Ti4Fe3Co (Im-3m)

Ti4Fe3Co was modelled from TiFe (Pm-3m) by replacing 25% of the Fe by Co in an ordered pattern.

Method
PBE: plane-wave DFT, gave the structure
PET-OMat-S: machine-learned potential, relaxed for itself

Computing times, on virtual CPUs of a shared Intel Xeon (Granite Rapids) server
Method | k-points | One run
PBE | 9×9×9 | 2 min on 2 CPUs
r2SCAN | 9×9×9 | 7.4 min on 1 CPU
PET-OMat-S | n/a | under 1 s on 1 CPU
One run is the wall time to compute the 8-atom cell from scratch, at fixed geometry with those k-points, plus any analysis of its bands, orbitals and charges, which differs between methods.

The density of states is a broadened average over interpolated bands, and can be 20% or more from the value at the Fermi level itself. Bulk Ti4Fe3Co was computed with parallel spins. At its relaxed geometry under PBE, the lower of two antiparallel starts ends about 30 meV per magnetic atom higher, and no other order was tried.

Structure
{"space_group": "Im-3m (No. 229)", "abc_angstrom": [5.922, 5.922, 5.922], "angles": [90, 90, 90], "sites": [["Ti", "8c", 0.25, 0.25, 0.25], ["Co", "2a", 0, 0, 0], ["Fe", "6b", 0, 0, 0.5]]}

Properties
Property | PBE | PET-OMat-S
Formation energy (eV/atom) | −0.417 | −0.413
Spin moment per atom (μB) | 0.11 | n/a
Volume per atom (Å³) | 12.98 | 12.96
Bulk modulus (GPa) | n/a | 177
Density of states within 0.4 eV of E_F (states/eV per atom) | 0.59 | n/a

It has no band gap in PBE, and the states at the Fermi level are mainly Ti d and Fe d. The force field EAM disagrees on the volume per atom, giving 14.08 Å³.

Stability
At 0 K, PET-OMat-S finds no imaginary vibration in a supercell of 64 atoms. Its PBE energy of mixing from TiFe and TiCo in the Pm-3m structure is +4 meV/atom.